Relaxed structures: Hf3ZrN4

The amount of Bi in Hf3ZrN4 was varied, by putting it in place of one Hf atom (site 1 of 2) in cells of 48 and 16 atoms. In each cell the atoms and the lattice relaxed.

Hf3ZrN4 (P63/mmc), relaxed in PBEsol (VASP):
{"group": "P6_3/mmc", "cell": {"a": 3.169, "c": 21.068}, "sites": [["Hf", "2a", 0, 0, 0], ["Hf", "4f", "1/3", "2/3", 0.6236], ["N", "4e", 0, 0, 0.1831], ["N", "4f", "1/3", "2/3", 0.0627], ["Zr", "2c", "1/3", "2/3", 0.25]]}

Bi substituting for Hf (site 1 of 2) in Hf3ZrN4 (P63/mmc), 5.56% Bi, relaxed in r2SCAN (VASP):
{"group": "P-31m", "cell": {"a": 5.528, "c": 21.605}, "sites": [["Bi", "1a", 0, 0, 0], ["Hf", "1b", 0, 0, 0.5], ["Hf", "2c", "1/3", "2/3", 0], ["Hf", "2d", "1/3", "2/3", 0.5], ["Hf", "6k", 0, 0.3321, 0.87], ["Hf", "6k", 0, 0.3333, 0.6213], ["N", "2e", 0, 0, 0.1891], ["N", "2e", 0, 0, 0.3222], ["N", "4h", "1/3", "2/3", 0.1874], ["N", "4h", "1/3", "2/3", 0.322], ["N", "6k", 0, 0.3337, 0.4383], ["N", "6k", 0, 0.3445, 0.0749], ["Zr", "6k", 0, 0.3331, 0.255]]}

Bi substituting for Hf (site 1 of 2) in Hf3ZrN4 (P63/mmc), 5.56% Bi, relaxed in PBEsol (VASP):
{"group": "P-31m", "cell": {"a": 5.509, "c": 21.292}, "sites": [["Bi", "1a", 0, 0, 0], ["Hf", "1b", 0, 0, 0.5], ["Hf", "2c", "1/3", "2/3", 0], ["Hf", "2d", "1/3", "2/3", 0.5], ["Hf", "6k", 0, 0.3312, 0.8715], ["Hf", "6k", 0, 0.3333, 0.622], ["N", "2e", 0, 0, 0.1885], ["N", "2e", 0, 0, 0.3197], ["N", "4h", "1/3", "2/3", 0.1863], ["N", "4h", "1/3", "2/3", 0.3193], ["N", "6k", 0, 0.3337, 0.4381], ["N", "6k", 0, 0.344, 0.0699], ["Zr", "6k", 0, 0.3332, 0.2533]]}

Bi substituting for Hf (site 1 of 2) in Hf3ZrN4 (P63/mmc), 16.7% Bi, relaxed in r2SCAN (VASP):
16
Lattice="3.2233 0 0 -1.6117 2.7892 0.1137 0 0.9284 22.9175" pbc="T T T"
Bi 1.499 0.004 0.013
N -0.113 2.694 2.565
Hf 1.499 1.725 3.494
N -0.113 0.739 4.835
Zr -0.113 2.541 6.308
N -0.113 0.623 7.674
Hf 1.499 1.505 8.883
N -0.113 2.381 10.236
Hf 3.111 0.468 11.472
N 1.499 1.344 12.822
Hf -0.113 2.221 14.174
N 1.499 3.103 15.383
Zr 1.499 1.184 16.75
N 1.499 2.987 18.223
Hf -0.113 2.001 19.564
N 1.499 1.032 20.493

Bi substituting for Hf (site 1 of 2) in Hf3ZrN4 (P63/mmc), 16.7% Bi, relaxed in PBEsol (VASP):
16
Lattice="3.2048 0 0 -1.6024 2.7731 0.113 0 0.924 22.7547" pbc="T T T"
Bi 1.491 0.004 0.013
N -0.112 2.679 2.533
Hf 1.491 1.714 3.479
N -0.112 0.734 4.806
Zr -0.112 2.527 6.262
N -0.112 0.621 7.59
Hf 1.491 1.496 8.825
N -0.112 2.368 10.16
Hf 3.093 0.466 11.39
N 1.491 1.337 12.733
Hf -0.112 2.209 14.068
N 1.491 3.084 15.303
Zr 1.491 1.178 16.631
N 1.491 2.971 18.087
Hf -0.112 1.991 19.415
N 1.491 1.026 20.36
